Computed properties of Sc5Mn4Cu (P4/mmm)

This crystal was built from Sc5Co4Cu (P4/mmm) by replacing Co by Mn.

The geometry is from PBEsol (GPAW, 650 eV cutoff) under symmetry constraints. Single-point runs followed with r2SCAN (VASP). Values from the machine-learned potential SevenNet-0 follow a separate relaxation.

Computing times, on virtual CPUs of a shared Intel Xeon server
Method | k-points | One run
PBEsol (GPAW) | 11×11×2 | 6.1 min on 8 CPUs
r2SCAN (VASP) | 11×11×2 | not given
SevenNet-0 | n/a | under 1 s on 1 CPU
One run is the wall time to compute the 10-atom cell from scratch, at fixed geometry with those k-points, plus any analysis of its bands, orbitals and charges, which differs between methods.

A machine-learned potential finds that this structure, once disturbed, distorts and gains at least 26 meV per atom. The formation energy's elemental references include antiferromagnetic fcc Mn. The density of states is a broadened average over interpolated bands, and can be 20% or more from the value at the Fermi level itself. The spins were started parallel, and another order may lie lower.

Tetragonal, P4/mmm (No. 123), with a = 3.129 Å, c = 16.410 Å
Sc 1a (0, 0, 0), 2g (0, 0, 0.1986), 2g (0, 0, 0.3947)
Mn 2h (1/2, 1/2, 0.0989), 2h (1/2, 1/2, 0.2965)
Cu 1d (1/2, 1/2, 1/2)

Property | PBEsol | SevenNet-0 | r2SCAN
Formation energy (eV/atom) | 0.047 | −0.028 | n/a
Spin moment per atom (μB) | 0.74 | n/a | 1.09
Volume per atom (Å³) | 16.06 | 16.43 | n/a
Bulk modulus (GPa) | n/a | 59 | n/a
Density of states at E_F (states/eV per atom) | 1.31 | n/a | 1.19

It has no band gap in PBEsol, and the states at the Fermi level are mainly Mn d and Sc d.

At 0 K, SevenNet-0 finds a vibration that is very soft or unstable. In PBEsol it is unstable against its elements.